Computed properties of Rb2Na2HgAs2 (R-3m)

This crystal was derived from K2Na2HgAs2 (R-3m) by replacing K by Rb.

HSE06: hybrid DFT (our DFT code), gave the structure
G0W0@HSE06: many-body GW (VASP), at the HSE06 geometry
r2SCAN: meta-GGA DFT (our DFT code), relaxed for itself

Computing times, on virtual CPUs of a shared AMD EPYC server
Method | k-points | One run
HSE06 (our DFT code) | 5×5×5 | 32 s on 4 CPUs
r2SCAN (our DFT code) | 5×5×5 | 36 s on 1 CPU
mBEEF (VASP) | 5×5×5 | not given
LAK (VASP) | 5×5×5 | not given
DD-r2SCANH (VASP) | 3×3×3 | not given
G0W0@HSE06 (VASP) | 3×3×3 | not given
evGW@r2SCAN (VASP) | 3×3×3 | not given
RPA@r2SCAN (VASP) | n/a | not given
One run is the wall time to compute the 7-atom cell from scratch, at fixed geometry with those k-points, plus any analysis of its bands, orbitals and charges, which differs between methods. One run of DD-r2SCANH (VASP) leaves out the run for its permittivity. The RPA's time for a cell covers about twenty starts of its program, on the primitive cell and several k-meshes, which count as one run.

The G0W0@HSE06 gap is rough, as its basis and k-mesh aren't fully converged. Spin-orbit coupling is left out of the properties listed below, though the crystal holds Hg.

The crystal is trigonal (R-3m). Its primitive cell in JSON:
{"lattice_angstrom": [[-5.4428, 0.0, 0.0], [2.7214, -4.7136, 0.0], [2.7214, 1.5712, 9.9159]], "species": ["Na", "Na", "Rb", "Rb", "As", "As", "Hg"], "fractional": [[0.7838, 0.3919, 0.1757], [0.2162, 0.6081, 0.8243], [0.4117, 0.2058, 0.6175], [0.5883, 0.7942, 0.3825], [0.1666, 0.0833, 0.25], [0.8334, 0.9167, 0.75], [0.0, 0.0, 0.0]]}

Band gap (eV): HSE06 gives 1.17, G0W0@HSE06 gives 1.68, r2SCAN gives 0.93
Formation energy (eV/atom): HSE06 gives −0.434, r2SCAN gives −0.489
Volume per atom (Å³): HSE06 gives 36.34, r2SCAN gives 35.75
Harmonic-mean electron mass (m_e): r2SCAN gives 0.263

evGW@r2SCAN tends to overestimate gaps. The self-consistent evGW@r2SCAN in the program VASP gives a band gap of 1.83 eV. Local-orbital LDA in the program SIESTA disagrees on the volume per atom, giving 32.69 Å³. All-electron PBEsol in the program FLEUR disagrees on the band gap, giving 0.50 eV.

At 0 K, HSE06 finds no imaginary vibration at the zone centre, though local-orbital LDA in the program SIESTA finds almost no stiffness against one strain. The RPA's numerical error is about 5 meV per atom in a crystal with a clear gap and 15 in one without, or at times three times that, so it doesn't resolve smaller differences. In RPA@r2SCAN (VASP), at the HSE06 geometry, this crystal's formation energy from the elements is −0.453 eV/atom.